Relaxed structures: MgCoGe

Films of MgCoGe with (100) faces were cut to different thicknesses. Each has the bulk's composition, and bare surfaces. The in-plane lattice was held at the bulk's, and all atoms relaxed.

MgCoGe (P4/nmm), relaxed in r2SCAN+rVV10:
{"group": "P4/nmm", "origin": 2, "cell": {"a": 3.843, "c": 6.106}, "sites": [["Co", "2a", 0.25, 0.75, 0], ["Ge", "2c", 0.25, 0.25, 0.2248], ["Mg", "2c", 0.25, 0.25, 0.6807]]}

The (100) surface of MgCoGe (P4/nmm), 5.8 Å film, relaxed in r2SCAN:
9
Lattice="3.8541 0 0 0 6.1213 0 0 0 16.8422" pbc="T T F"
Ge 0 1.267 6.346
Mg 0 4.215 6.405
Co 1.927 0.056 6.658
Co 0 0.006 8.421
Mg 1.927 1.977 8.421
Ge 1.927 4.704 8.421
Co 1.927 0.056 10.184
Mg 0 4.215 10.437
Ge 0 1.267 10.496

The (100) surface of MgCoGe (P4/nmm), 5.8 Å film, relaxed in PBEsol:
9
Lattice="3.8402 0 0 0 6.1253 0 0 0 16.8422" pbc="T T F"
Ge 0 1.267 6.343
Mg 0 4.22 6.39
Co 1.92 0.055 6.675
Co 0 0.004 8.421
Mg 1.92 1.988 8.421
Ge 1.92 4.699 8.421
Co 1.92 0.055 10.167
Ge 0 1.267 10.5
Mg 0 4.22 10.452

The (100) surface of MgCoGe (P4/nmm), 5.8 Å film, relaxed in r2SCAN+rVV10:
9
Lattice="3.8422 0 0 0 6.1076 0 0 0 16.8422" pbc="T T F"
Ge 0 1.269 6.351
Mg 0 4.204 6.397
Co 1.921 0.053 6.659
Co 0 0.007 8.421
Mg 1.921 1.973 8.421
Ge 1.921 4.691 8.421
Co 1.921 0.053 10.183
Mg 0 4.204 10.445
Ge 0 1.269 10.492

The (100) surface of MgCoGe (P4/nmm), 9.6 Å film, relaxed in r2SCAN:
15
Lattice="3.8541 0 0 0 6.1213 0 0 0 20.6844" pbc="T T F"
Ge 0 1.232 6.279
Mg 0 4.254 6.351
Co 1.927 0.06 6.64
Mg 1.927 1.968 8.332
Ge 1.927 4.739 8.413
Co 0 6.116 8.435
Co 1.927 0.004 10.342
Ge 0 1.347 10.342
Mg 0 4.161 10.342
Co 0 6.116 12.249
Ge 1.927 4.739 12.272
Mg 1.927 1.968 12.352
Co 1.927 0.06 14.044
Mg 0 4.254 14.333
Ge 0 1.232 14.405

The (100) surface of MgCoGe (P4/nmm), 9.6 Å film, relaxed in PBEsol:
15
Lattice="3.8402 0 0 0 6.1253 0 0 0 20.6844" pbc="T T F"
Ge 0 1.234 6.29
Mg 0 4.245 6.354
Co 1.92 0.055 6.654
Mg 1.92 1.982 8.338
Ge 1.92 4.746 8.426
Co 0 6.123 8.439
Co 1.92 0.007 10.342
Ge 0 1.351 10.342
Mg 0 4.151 10.342
Co 0 6.123 12.245
Mg 1.92 1.982 12.347
Ge 1.92 4.746 12.258
Co 1.92 0.055 14.03
Mg 0 4.245 14.33
Ge 0 1.234 14.395

The (100) surface of MgCoGe (P4/nmm), 9.6 Å film, relaxed in r2SCAN+rVV10:
15
Lattice="3.8422 0 0 0 6.1076 0 0 0 20.6844" pbc="T T F"
Ge 0 1.238 6.292
Mg 0 4.239 6.353
Co 1.921 0.058 6.649
Mg 1.921 1.966 8.34
Ge 1.921 4.724 8.418
Co 0 6.102 8.44
Co 1.921 0.003 10.342
Ge 0 1.347 10.342
Mg 0 4.148 10.342
Co 0 6.102 12.245
Mg 1.921 1.966 12.344
Ge 1.921 4.724 12.266
Co 1.921 0.058 14.035
Mg 0 4.239 14.331
Ge 0 1.238 14.392

The (100) surface of MgCoGe (P4/nmm), 13.4 Å film, relaxed in r2SCAN:
21
Lattice="3.8541 0 0 0 6.1213 0 0 0 24.5266" pbc="T T F"
Ge 0 1.252 6.292
Mg 0 4.236 6.366
Co 1.927 0.06 6.623
Mg 1.927 1.968 8.332
Co 0 0.007 8.428
Ge 1.927 4.747 8.401
Ge 0 1.362 10.326
Mg 0 4.162 10.329
Co 1.927 6.116 10.344
Mg 1.927 1.943 12.263
Ge 1.927 4.742 12.263
Co 0 6.108 12.263
Ge 0 1.362 14.201
Mg 0 4.162 14.198
Co 1.927 6.116 14.182
Co 0 0.007 16.098
Ge 1.927 4.747 16.126
Mg 1.927 1.968 16.194
Co 1.927 0.06 17.904
Ge 0 1.252 18.234
Mg 0 4.236 18.16

The (100) surface of MgCoGe (P4/nmm), 13.4 Å film, relaxed in PBEsol:
21
Lattice="3.8402 0 0 0 6.1253 0 0 0 24.5266" pbc="T T F"
Ge 0 1.244 6.3
Mg 0 4.234 6.368
Co 1.92 0.053 6.645
Mg 1.92 1.982 8.338
Co 0 0.007 8.442
Ge 1.92 4.753 8.422
Ge 0 1.362 10.333
Mg 0 4.15 10.337
Co 1.92 6.125 10.353
Mg 1.92 1.964 12.263
Ge 1.92 4.754 12.263
Co 0 6.114 12.263
Ge 0 1.362 14.194
Mg 0 4.15 14.189
Co 1.92 6.125 14.173
Co 0 0.007 16.085
Ge 1.92 4.753 16.104
Mg 1.92 1.982 16.188
Co 1.92 0.053 17.882
Ge 0 1.244 18.227
Mg 0 4.234 18.159

The (100) surface of MgCoGe (P4/nmm), 13.4 Å film, relaxed in r2SCAN+rVV10:
21
Lattice="3.8422 0 0 0 6.1076 0 0 0 24.5266" pbc="T T F"
Ge 0 1.26 6.312
Mg 0 4.221 6.374
Co 1.921 0.059 6.637
Mg 1.921 1.967 8.347
Co 0 0.007 8.439
Ge 1.921 4.732 8.413
Ge 0 1.361 10.333
Mg 0 4.148 10.335
Co 1.921 6.101 10.35
Mg 1.921 1.941 12.263
Ge 1.921 4.726 12.263
Co 0 6.092 12.263
Ge 0 1.361 14.194
Mg 0 4.148 14.192
Co 1.921 6.101 14.176
Co 0 0.007 16.088
Ge 1.921 4.732 16.114
Mg 1.921 1.967 16.179
Co 1.921 0.059 17.889
Ge 0 1.26 18.215
Mg 0 4.221 18.152

The (100) surface of MgCoGe (P4/nmm), 17.3 Å film, relaxed in r2SCAN:
27
Lattice="3.8541 0 0 0 6.1213 0 0 0 28.3688" pbc="T T F"
Ge 0 1.245 6.275
Mg 0 4.239 6.351
Co 1.927 0.057 6.612
Mg 1.927 1.968 8.318
Co 0 0 8.417
Ge 1.927 4.744 8.39
Co 1.927 0.001 10.33
Ge 0 1.365 10.31
Mg 0 4.165 10.323
Ge 1.927 4.749 12.249
Co 0 0.002 12.254
Mg 1.927 1.947 12.254
Ge 0 1.369 14.184
Mg 0 4.171 14.184
Co 1.927 6.11 14.184
Co 0 0.002 16.115
Mg 1.927 1.947 16.114
Ge 1.927 4.749 16.119
Co 1.927 0.001 18.039
Mg 0 4.165 18.046
Ge 0 1.365 18.059
Co 0 0 19.952
Ge 1.927 4.744 19.979
Mg 1.927 1.968 20.051
Co 1.927 0.057 21.757
Mg 0 4.239 22.018
Ge 0 1.245 22.094

The (100) surface of MgCoGe (P4/nmm), 17.3 Å film, relaxed in PBEsol:
27
Lattice="3.8402 0 0 0 6.1253 0 0 0 28.3688" pbc="T T F"
Ge 0 1.24 6.293
Mg 0 4.234 6.36
Co 1.92 0.05 6.642
Mg 1.92 1.981 8.334
Co 0 0.001 8.437
Ge 1.92 4.749 8.42
Co 1.92 0.002 10.347
Ge 0 1.364 10.323
Mg 0 4.153 10.339
Co 0 0.004 12.263
Mg 1.92 1.968 12.259
Ge 1.92 4.759 12.258
Ge 0 1.365 14.184
Mg 0 4.158 14.184
Co 1.92 6.118 14.184
Co 0 0.004 16.106
Mg 1.92 1.968 16.11
Ge 1.92 4.759 16.111
Co 1.92 0.002 18.021
Ge 0 1.364 18.046
Mg 0 4.153 18.03
Co 0 0.001 19.932
Ge 1.92 4.749 19.949
Mg 1.92 1.981 20.035
Co 1.92 0.05 21.727
Mg 0 4.234 22.009
Ge 0 1.24 22.075

The (100) surface of MgCoGe (P4/nmm), 17.3 Å film, relaxed in r2SCAN+rVV10:
27
Lattice="3.8422 0 0 0 6.1076 0 0 0 28.3688" pbc="T T F"
Ge 0 1.253 6.301
Mg 0 4.224 6.366
Co 1.921 0.057 6.633
Mg 1.921 1.967 8.339
Co 0 0.001 8.434
Ge 1.921 4.73 8.409
Co 1.921 0 10.342
Ge 0 1.365 10.323
Mg 0 4.151 10.335
Co 0 0 12.26
Mg 1.921 1.946 12.261
Ge 1.921 4.734 12.256
Ge 0 1.368 14.184
Mg 0 4.157 14.184
Co 1.921 6.096 14.184
Co 0 0 16.108
Mg 1.921 1.946 16.108
Ge 1.921 4.734 16.113
Co 1.921 0 18.027
Ge 0 1.365 18.046
Mg 0 4.151 18.034
Co 0 0.001 19.935
Mg 1.921 1.967 20.029
Ge 1.921 4.73 19.96
Co 1.921 0.057 21.736
Mg 0 4.224 22.003
Ge 0 1.253 22.068
